Relaxed structures: Rh3Sn

The crystal structure of Rh3Sn was changed from P63/mmc to Pm-3m or I4/mmm. The composition was held, and the atoms and the lattice relaxed within each structure's symmetry.

Rh3Sn (P63/mmc), relaxed in WC (GPAW):
{"group": "P6_3/mmc", "cell": {"a": 5.593, "c": 4.464}, "sites": [["Rh", "6h", 0.1629, 0.3259, 0.25], ["Sn", "2d", "1/3", "2/3", 0.75]]}

Rh3Sn (P63/mmc), relaxed in rSCAN (VASP):
{"group": "P6_3/mmc", "cell": {"a": 5.593, "c": 4.463}, "sites": [["Rh", "6h", 0.1631, 0.3261, 0.25], ["Sn", "2d", "1/3", "2/3", 0.75]]}

Rh3Sn (Pm-3m), relaxed in WC (GPAW):
{"group": "Pm-3m", "cell": {"a": 3.924}, "sites": [["Rh", "3c", 0, 0.5, 0.5], ["Sn", "1a", 0, 0, 0]]}

Rh3Sn (Pm-3m), relaxed in rSCAN (VASP):
{"group": "Pm-3m", "cell": {"a": 3.923}, "sites": [["Rh", "3c", 0, 0.5, 0.5], ["Sn", "1a", 0, 0, 0]]}

Rh3Sn (I4/mmm), relaxed in WC (GPAW):
{"group": "I4/mmm", "cell": {"a": 3.987, "c": 7.599}, "sites": [["Rh", "2a", 0, 0, 0], ["Rh", "4d", 0, 0.5, 0.25], ["Sn", "2b", 0, 0, 0.5]]}

Rh3Sn (I4/mmm), relaxed in rSCAN (VASP):
{"group": "I4/mmm", "cell": {"a": 3.99, "c": 7.585}, "sites": [["Rh", "2a", 0, 0, 0], ["Rh", "4d", 0, 0.5, 0.25], ["Sn", "2b", 0, 0, 0.5]]}
